Relaxed structures: HfSi2

The crystal structure of HfSi2 was changed from Cmcm to MoSi2 type, fluorite or AlB2 type. The composition was held, and the atoms and the lattice relaxed within each structure's symmetry.

HfSi2 (Cmcm), relaxed in rev-vdW-DF2 (VASP):
{"group": "Cmcm", "cell": {"a": 3.676, "b": 14.555, "c": 3.649}, "sites": [["Hf", "4c", 0, 0.1054, 0.25], ["Si", "4c", 0, 0.2503, 0.75], ["Si", "4c", 0, 0.4455, 0.25]]}

HfSi2 (Cmcm), relaxed in SCAN (VASP):
{"group": "Cmcm", "cell": {"a": 3.65, "b": 14.472, "c": 3.624}, "sites": [["Hf", "4c", 0, 0.1056, 0.25], ["Si", "4c", 0, 0.2503, 0.75], ["Si", "4c", 0, 0.4455, 0.25]]}

HfSi2 (I4/mmm), relaxed in r2SCAN (our DFT code):
{"group": "I4/mmm", "cell": {"a": 3.253, "c": 9.023}, "sites": [["Hf", "2a", 0, 0, 0], ["Si", "4e", 0, 0, 0.3152]]}

HfSi2 (I4/mmm), relaxed in PBEsol (our DFT code):
{"group": "I4/mmm", "cell": {"a": 3.238, "c": 8.978}, "sites": [["Hf", "2a", 0, 0, 0], ["Si", "4e", 0, 0, 0.3161]]}

HfSi2 (I4/mmm), relaxed in rev-vdW-DF2 (VASP):
{"group": "I4/mmm", "cell": {"a": 3.266, "c": 9.038}, "sites": [["Hf", "2a", 0, 0, 0], ["Si", "4e", 0, 0, 0.3164]]}

HfSi2 (I4/mmm), relaxed in SCAN (VASP):
{"group": "I4/mmm", "cell": {"a": 3.235, "c": 9.005}, "sites": [["Hf", "2a", 0, 0, 0], ["Si", "4e", 0, 0, 0.3157]]}

HfSi2 (Fm-3m), unstable to distortion according to a learned potential, relaxed in rev-vdW-DF2 (VASP):
{"group": "Fm-3m", "cell": {"a": 6.238}, "sites": [["Hf", "4a", 0, 0, 0], ["Si", "8c", 0.25, 0.25, 0.25]]}

HfSi2 (Fm-3m), unstable to distortion according to a learned potential, relaxed in SCAN (VASP):
{"group": "Fm-3m", "cell": {"a": 6.205}, "sites": [["Hf", "4a", 0, 0, 0], ["Si", "8c", 0.25, 0.25, 0.25]]}

HfSi2 (P6/mmm), unstable to distortion according to a learned potential, relaxed in rev-vdW-DF2 (VASP):
{"group": "P6/mmm", "cell": {"a": 4.055, "c": 3.429}, "sites": [["Hf", "1a", 0, 0, 0], ["Si", "2d", "1/3", "2/3", 0.5]]}

HfSi2 (P6/mmm), unstable to distortion according to a learned potential, relaxed in SCAN (VASP):
{"group": "P6/mmm", "cell": {"a": 4.0, "c": 3.441}, "sites": [["Hf", "1a", 0, 0, 0], ["Si", "2d", "1/3", "2/3", 0.5]]}
